CaAg2 (P6/mmm)

CaAg2 was built from BaZn2 (C2/c) by replacing Zn by Ag, then replacing Ba by Ca.

Method
The geometry is from r2SCAN (VASP, 520 eV cutoff) under symmetry constraints. Single-point runs followed with RPA@r2SCAN (VASP). Values from the hybrid HSE06 (VASP) and PBEsol (GPAW) follow a separate relaxation.

Computing times, on virtual CPUs of a shared Intel Xeon server
Method | k-points | One run
r2SCAN (VASP) | 9×9×8 | not given
r2SCAN (GPAW) | 9×9×8 | 1.9 min on 2 CPUs
PBEsol (GPAW) | 9×9×8 | 70 s on 2 CPUs
mBEEF (VASP) | 9×9×8 | not given
MS2 (GPAW) | 9×9×8 | 96 s on 2 CPUs
HSE06 (VASP) | 8×8×8 | not given
HSE03 (VASP) | 8×8×8 | not given
RPA@r2SCAN (VASP) | n/a | not given
One run is the wall time to compute the 3-atom cell from scratch, at fixed geometry with those k-points, plus any analysis of its bands, orbitals and charges, which differs between methods. HSE06 (VASP) takes its exact exchange from every second k-point along each axis. HSE03 (VASP) takes its exact exchange from every second k-point along each axis. The RPA's time for a cell covers about twenty starts of its program, on the primitive cell and several k-meshes, which count as one run.

A machine-learned potential finds that this structure, once disturbed, distorts and gains at least 23 meV per atom. The RPA's numerical error is about 5 meV per atom in a crystal with a clear gap and 15 in one without, or at times three times that, so it doesn't resolve smaller differences. HSE06 tends to make a metal's bands too wide and its moments too large, so a GGA is often nearer to measurement. The density of states is a broadened average over interpolated bands, and can be 20% or more from the value at the Fermi level itself.

Structure
The crystal is hexagonal (P6/mmm). Its primitive cell in fractional coordinates:
a, b, c = 4.709, 4.709, 3.673 Å; α, β, γ = 90°, 90°, 120°
Ag 0.6667 0.8333 0.5
Ag 0.3333 0.1667 0.5
Ca 0 0.5 0

Stability
At 0 K, PBEsol finds no imaginary vibration at the zone centre, though the machine-learned potential PET-OMat-S finds it unstable, with imaginary vibration in a supercell of 48 atoms (down to 46i cm⁻¹).

Properties
Property | r2SCAN | HSE06 | PBEsol | RPA@r2SCAN
Formation energy (eV/atom) | −0.254 | −0.233 | −0.242 | −0.196
Volume per atom (Å³) | 23.51 | 24.50 | 22.54 | n/a
Bulk modulus (GPa) | 48 | n/a | 50 | n/a
Density of states at E_F (states/eV per atom) | 0.35 | 0.31 | 0.36 | n/a
Shear modulus (GPa) | 17 | n/a | 19 | n/a
Debye temperature from elasticity (K) | 197 | n/a | 204 | n/a

It has no band gap in r2SCAN. It has none in HSE06 or HSE03 either. PBEsol+D3(BJ) in the program VASP disagrees on the volume per atom, giving 20.60 Å³.